Relaxed structures: Sr2YSbO6

Films of Sr2YSbO6 with (010) faces were cut to different thicknesses. Each has the bulk's composition, and bare surfaces. The in-plane lattice was held at the bulk's, and all atoms relaxed.

Sr2YSbO6 (P21/c), relaxed in HSE06:
{"group": "P2_1/c", "cell": {"a": 5.799, "b": 5.857, "c": 10.048, "beta": 125.01}, "sites": [["O", "4e", 0.1893, 0.5211, 0.7654], ["O", "4e", 0.268, 0.2001, 0.5389], ["O", "4e", 0.3447, 0.7281, 0.5418], ["Sb", "2d", 0.5, 0, 0.5], ["Sr", "4e", 0.2584, 0.5333, 0.2504], ["Y", "2a", 0, 0, 0]]}

Sr2YSbO6 (P21/c), relaxed in PBEsol:
{"group": "P2_1/c", "cell": {"a": 5.787, "b": 5.854, "c": 10.028, "beta": 124.99}, "sites": [["O", "4e", 0.1841, 0.5229, 0.764], ["O", "4e", 0.2675, 0.2004, 0.5411], ["O", "4e", 0.3469, 0.7253, 0.544], ["Sb", "2d", 0.5, 0, 0.5], ["Sr", "4e", 0.2593, 0.536, 0.2503], ["Y", "2a", 0, 0, 0]]}

Sr2YSbO6 (P21/c), relaxed in r2SCAN:
{"group": "P2_1/c", "cell": {"a": 5.814, "b": 5.865, "c": 10.07, "beta": 125.03}, "sites": [["O", "4e", 0.1893, 0.5202, 0.7651], ["O", "4e", 0.2682, 0.2006, 0.539], ["O", "4e", 0.3439, 0.7279, 0.5415], ["Sb", "2d", 0.5, 0, 0.5], ["Sr", "4e", 0.2582, 0.5329, 0.2504], ["Y", "2a", 0, 0, 0]]}

The (010) surface of Sr2YSbO6 (P21/c), 5.9 Å film, relaxed in HSE06:
20
Lattice="5.799 0.0009 0 -0.0348 8.2296 0 0 0 18.5655" pbc="T T F"
O 4.031 0.095 6.8
O 4.232 4.009 6.876
Sr 3.084 6.192 7.208
Sr 2.803 2.048 7.516
O 0.309 2.202 7.861
Y 5.582 0.07 8.149
Sb 5.617 4.079 8.17
O 5.352 6.043 8.308
O 1.721 4.402 8.421
O 1.909 7.898 8.676
O 4.826 3.784 9.89
O 4.637 0.288 10.145
O 2.47 1.927 10.257
Y 2.665 4.185 10.417
Sb 2.7 8.193 10.396
O 3.191 6.318 10.704
Sr 5.685 6.163 11.05
Sr 0.202 2.077 11.357
O 1.315 8.123 11.69
O 1.114 4.209 11.765

The (010) surface of Sr2YSbO6 (P21/c), 5.9 Å film, relaxed in PBEsol:
20
Lattice="5.7868 0 0 -0.036 8.2148 0 0 0 18.5655" pbc="T T F"
O 4.015 0.098 6.818
O 4.201 3.998 6.87
Sr 3.079 6.186 7.209
Sr 2.802 2.042 7.553
O 0.328 2.188 7.844
Y 5.573 0.075 8.157
Sb 5.603 4.068 8.167
O 5.318 6.044 8.328
O 1.735 4.41 8.423
O 1.904 7.859 8.663
O 4.816 3.751 9.902
O 4.647 0.303 10.143
O 2.443 1.937 10.238
Y 2.661 4.182 10.408
Sb 2.691 8.175 10.399
O 3.204 6.295 10.721
Sr 5.677 6.149 11.013
Sr 0.203 2.078 11.356
O 1.104 4.206 11.748
O 1.29 8.105 11.696

The (010) surface of Sr2YSbO6 (P21/c), 5.9 Å film, relaxed in r2SCAN:
20
Lattice="5.8145 0.0009 0 -0.035 8.2452 0 0 0 18.5655" pbc="T T F"
O 4.038 0.095 6.792
O 4.235 4.014 6.879
Sr 3.083 6.203 7.211
Sr 2.814 2.051 7.538
O 0.309 2.205 7.871
Y 5.599 0.069 8.138
Sb 5.633 4.087 8.169
O 5.369 6.057 8.311
O 1.731 4.411 8.429
O 1.919 7.917 8.667
O 4.843 3.795 9.898
O 4.656 0.289 10.137
O 2.479 1.934 10.255
Y 2.675 4.191 10.428
Sb 2.708 8.21 10.397
O 3.199 6.328 10.694
Sr 5.704 6.174 11.027
Sr 0.193 2.08 11.355
O 1.31 8.136 11.687
O 1.114 4.217 11.774

The (010) surface of Sr2YSbO6 (P21/c), 8.8 Å film, relaxed in HSE06:
30
Lattice="5.799 0.0009 0 -0.0348 8.2296 0 0 0 21.4926" pbc="T T F"
O 3.683 8.176 6.832
O 4.078 4.134 6.968
O 0.299 2.219 7.384
Y 5.564 0.067 7.703
Sr 2.828 2.022 7.673
Sr 2.804 6.154 7.752
O 0.108 6.025 7.932
Sb 5.671 4.039 7.986
O 1.661 4.027 8.816
O 1.608 0.152 9.244
O 4.469 0.38 9.56
O 4.776 3.767 9.658
O 3.117 6.29 10.337
Sr 5.698 6.358 10.589
Sb 2.9 0 10.746
Y 2.882 4.115 10.746
Sr 0.066 1.872 10.904
O 2.648 1.94 11.156
O 0.988 4.464 11.834
O 1.296 7.851 11.933
O 4.156 8.078 12.249
O 4.103 4.203 12.677
Sb 0.093 4.192 13.507
O 5.656 2.205 13.56
Sr 2.961 2.076 13.741
Sr 2.936 6.208 13.819
Y 0.2 8.163 13.789
O 5.465 6.011 14.108
O 1.687 4.096 14.525
O 2.081 0.054 14.66

The (010) surface of Sr2YSbO6 (P21/c), 8.8 Å film, relaxed in PBEsol:
30
Lattice="5.7868 0 0 -0.036 8.2148 0 0 0 21.4926" pbc="T T F"
O 3.653 8.156 6.854
O 4.037 4.119 6.975
O 0.317 2.198 7.368
Y 5.549 0.065 7.698
Sr 2.823 2.003 7.728
Sr 2.786 6.14 7.77
O 0.107 6.031 7.94
Sb 5.654 4.023 7.98
O 1.666 4.02 8.834
O 1.58 0.15 9.246
O 4.464 0.41 9.548
O 4.761 3.736 9.671
O 3.129 6.268 10.318
Sr 5.689 6.343 10.574
Sb 2.893 0 10.746
Y 2.875 4.107 10.746
Sr 0.062 1.872 10.918
O 2.621 1.946 11.175
O 0.99 4.479 11.822
O 1.287 7.804 11.945
O 4.171 8.065 12.247
O 4.085 4.195 12.659
Sb 0.096 4.192 13.513
O 5.644 2.183 13.552
Sr 2.965 2.075 13.723
Sr 2.928 6.212 13.765
Y 0.201 8.15 13.795
O 5.434 6.017 14.125
O 1.714 4.095 14.518
O 2.098 0.059 14.638

The (010) surface of Sr2YSbO6 (P21/c), 8.8 Å film, relaxed in r2SCAN:
30
Lattice="5.8145 0.0009 0 -0.035 8.2452 0 0 0 21.4926" pbc="T T F"
O 3.683 8.194 6.825
O 4.076 4.138 6.968
O 0.303 2.218 7.394
Y 5.579 0.064 7.683
Sr 2.844 2.019 7.72
Sr 2.807 6.169 7.761
O 0.095 6.044 7.933
Sb 5.683 4.048 7.977
O 1.661 4.048 8.823
O 1.603 0.131 9.243
O 4.474 0.385 9.546
O 4.785 3.772 9.657
O 3.132 6.3 10.352
Sr 5.721 6.367 10.584
Sb 2.907 0 10.746
Y 2.89 4.123 10.746
Sr 0.058 1.879 10.908
O 2.648 1.946 11.141
O 0.994 4.474 11.836
O 1.305 7.861 11.946
O 4.176 8.115 12.25
O 4.118 4.198 12.67
Sb 0.096 4.198 13.516
O 5.685 2.202 13.56
Sr 2.972 2.077 13.732
Sr 2.935 6.227 13.772
Y 0.201 8.182 13.809
O 5.476 6.028 14.099
O 1.704 4.109 14.525
O 2.097 0.052 14.667

The (010) surface of Sr2YSbO6 (P21/c), 11.7 Å film, relaxed in HSE06:
40
Lattice="5.799 0.0009 0 -0.0348 8.2296 0 0 0 24.4197" pbc="T T F"
O 3.799 0.052 6.832
O 4.111 3.993 6.907
O 0.418 2.227 7.583
Sr 2.966 6.184 7.583
Y 5.628 0.074 7.758
Sr 2.879 2.022 7.836
O 5.637 6.046 7.862
Sb 5.676 4.068 7.97
O 1.655 4.323 8.784
O 1.714 7.939 9.121
O 4.557 0.285 9.643
O 4.791 3.852 9.653
O 2.487 1.948 10.616
Sr 0.023 6.257 10.551
Sb 2.884 0.015 10.709
Y 2.854 4.099 10.72
O 3.264 6.295 10.802
Sr 5.759 2.013 11.043
O 1.264 7.954 11.895
O 1.11 4.428 12.076
O 4.027 0.314 12.344
O 4.181 3.84 12.525
Sr 2.842 6.127 13.377
O 0.382 2.18 13.618
Sb 5.766 4.13 13.711
Y 5.736 8.214 13.7
O 5.369 6.063 13.804
Sr 2.94 2.143 13.868
O 1.64 4.4 14.776
O 1.874 7.967 14.767
O 4.631 3.825 15.299
O 4.572 0.209 15.635
Sb 2.759 8.183 16.45
O 2.755 1.931 16.558
Sr 5.761 6.137 16.583
Y 2.711 4.188 16.662
Sr 0.084 2.068 16.837
O 3.3 6.342 16.836
O 1.194 8.108 17.512
O 0.882 4.166 17.588

The (010) surface of Sr2YSbO6 (P21/c), 11.7 Å film, relaxed in PBEsol:
40
Lattice="5.7868 0 0 -0.036 8.2148 0 0 0 24.4197" pbc="T T F"
O 3.776 0.061 6.859
O 4.073 3.976 6.909
O 0.443 2.212 7.574
Sr 2.97 6.177 7.614
Y 5.622 0.08 7.752
Sr 2.879 2.016 7.89
O 5.595 6.054 7.873
Sb 5.66 4.057 7.963
O 1.653 4.34 8.81
O 1.7 7.899 9.114
O 4.57 0.303 9.642
O 4.774 3.823 9.663
Sr 0.037 6.239 10.522
O 2.455 1.952 10.598
Sb 2.88 0.013 10.709
Y 2.848 4.091 10.726
O 3.289 6.271 10.802
Sr 5.744 2.012 11.054
O 1.252 7.915 11.903
O 1.11 4.442 12.064
O 4.021 0.335 12.355
O 4.163 3.807 12.517
Sr 2.832 6.12 13.366
O 0.414 2.164 13.618
Sb 5.756 4.121 13.71
Y 5.723 8.199 13.693
O 5.331 6.059 13.822
Sr 2.948 2.132 13.898
O 1.659 4.41 14.778
O 1.862 7.931 14.757
O 4.612 3.791 15.305
O 4.565 0.233 15.61
O 2.72 1.946 16.547
Sr 5.755 6.123 16.53
Sb 2.748 8.164 16.457
Y 2.711 4.187 16.668
Sr 0.094 2.07 16.805
O 3.318 6.319 16.846
O 1.161 8.083 17.51
O 0.865 4.168 17.56

The (010) surface of Sr2YSbO6 (P21/c), 11.7 Å film, relaxed in r2SCAN:
40
Lattice="5.8145 0.0009 0 -0.035 8.2452 0 0 0 24.4197" pbc="T T F"
O 3.798 0.054 6.829
O 4.11 4.001 6.907
O 0.419 2.227 7.588
Sr 2.97 6.197 7.612
Y 5.645 0.074 7.735
Sr 2.891 2.024 7.865
O 5.655 6.063 7.861
Sb 5.691 4.077 7.959
O 1.655 4.331 8.798
O 1.71 7.962 9.119
O 4.57 0.287 9.632
O 4.8 3.86 9.648
Sr 0.027 6.265 10.546
O 2.499 1.953 10.621
Sb 2.894 0.014 10.707
Y 2.865 4.108 10.724
O 3.275 6.305 10.788
Sr 5.779 2.017 11.031
O 1.273 7.966 11.899
O 1.118 4.433 12.077
O 4.043 0.31 12.343
O 4.198 3.844 12.521
Sr 2.854 6.139 13.388
O 0.385 2.182 13.632
Sb 5.784 4.137 13.713
Y 5.755 8.231 13.696
O 5.389 6.076 13.799
Sr 2.952 2.142 13.874
O 1.646 4.409 14.788
O 1.876 7.982 14.771
O 4.635 3.84 15.301
O 4.58 0.208 15.621
Sb 2.766 8.199 16.461
O 2.765 1.94 16.559
Sr 5.781 6.147 16.554
Y 2.72 4.196 16.685
Sr 0.081 2.074 16.808
O 3.309 6.35 16.831
O 1.185 8.124 17.513
O 0.873 4.176 17.59
